Computed properties of Zr2Si3C2Ge3 (Imm2)

Zr2Si3C2Ge3 was built from Sn2Si3C2Ge3 (Imm2; itself made from SiGe by substitution) by replacing Sn by Zr.

Method
Structure relaxed by PBE in the program VASP.

Computing times, on virtual CPUs of a shared server
Method | k-points | One run
PBE (VASP) | 10×10×10 | 4 min on 12 CPUs
One run is the wall time to compute the 10-atom cell from scratch, at fixed geometry with those k-points, plus any analysis of its bands, orbitals and charges, which differs between methods.

The cell's proportions changed by 47% as it relaxed. A machine-learned potential finds that this structure, once disturbed, distorts and gains at least 104 meV per atom. The density of states is a broadened average over interpolated bands, and can be 20% or more from the value at the Fermi level itself. The formation energy's elemental references include diamond-cubic C.

Structure
Orthorhombic, Imm2 (No. 44), with a = 3.095 Å, b = 3.224 Å, c = 34.612 Å
C 2b (0, 1/2, 0.0544), 2b (0, 1/2, 0.2512)
Si 2a (0, 0, 0.0240), 2a (0, 0, 0.5863), 2a (0, 0, 0.7792)
Ge 2b (1/2, 0, 0.1403), 2b (1/2, 0, 0.3346), 2b (0, 1/2, 0.4686)
Zr 2a (0, 0, 0.2089), 2a (0, 0, 0.4024)

Properties
Property | PBE
Formation energy (eV/atom) | 0.097
Volume per atom (Å³) | 17.27
Density of states at E_F (states/eV per atom) | 0.39

It has no band gap in PBE. The machine-learned potential PET-MAD-S 1.6 has no result, as it relaxes the parent to another structure.

Stability
In PBE it is unstable against its elements.